Relaxed structures: PbCaZr2O6

In PbCaZr2O6, every Ca atom was replaced by Mg, Sr or Sn. Each began in the structure of PbCaZr2O6, and the atoms and the lattice relaxed within its symmetry.

PbCaZr2O6 (R3m), unstable to distortion according to a learned potential, relaxed in PBEsol (VASP):
{"group": "R3m", "cell": {"a": 5.821, "c": 14.609}, "sites": [["Ca", "3a", 0, 0, 0.5334], ["O", "9b", 0.1752, 0.3504, 0.8185], ["O", "9b", 0.1758, 0.3515, 0.3179], ["Pb", "3a", 0, 0, 0.0261], ["Zr", "3a", 0, 0, 0.2518], ["Zr", "3a", 0, 0, 0.7505]]}

PbSrZr2O6 (R3m), held on the lattice of PbCaZr2O6, relaxed in PBEsol (VASP):
{"group": "R3m", "cell": {"a": 5.821, "c": 14.609}, "sites": [["O", "9b", 0.1725, 0.3451, 0.3223], ["O", "9b", 0.1748, 0.3495, 0.82], ["Pb", "3a", 0, 0, 0.0261], ["Sr", "3a", 0, 0, 0.5162], ["Zr", "3a", 0, 0, 0.2527], ["Zr", "3a", 0, 0, 0.7491]]}
